Relaxed structures: ZrCl3

The amount of Ti in ZrCl3 was varied, by putting it in place of one Zr atom in cells of 24 and 16 atoms. In each cell the atoms and the lattice relaxed.

Ti substituting for Zr in ZrCl3 (P63/mcm), 16.7% Ti, spin-polarized, relaxed in PBE+D3(BJ) (VASP):
{"group": "R-3m", "cell": {"a": 10.944, "c": 17.909}, "sites": [["Cl", "18h", 0.1059, 0.2119, 0.5795], ["Cl", "18h", 0.1078, 0.2156, 0.2517], ["Cl", "18h", 0.1079, 0.2158, 0.9163], ["Ti", "3b", 0, 0, 0.5], ["Zr", "3a", 0, 0, 0], ["Zr", "6c", 0, 0, 0.1684], ["Zr", "6c", 0, 0, 0.3373]]}

Ti substituting for Zr in ZrCl3 (P63/mcm), 25% Ti, spin-polarized, relaxed in PBE+D3(BJ) (VASP):
{"group": "P-31m", "cell": {"a": 6.305, "c": 11.896}, "sites": [["Cl", "6k", 0, 0.318, 0.8798], ["Cl", "6k", 0, 0.3238, 0.3739], ["Ti", "1a", 0, 0, 0], ["Zr", "1b", 0, 0, 0.5], ["Zr", "2e", 0, 0, 0.2443]]}
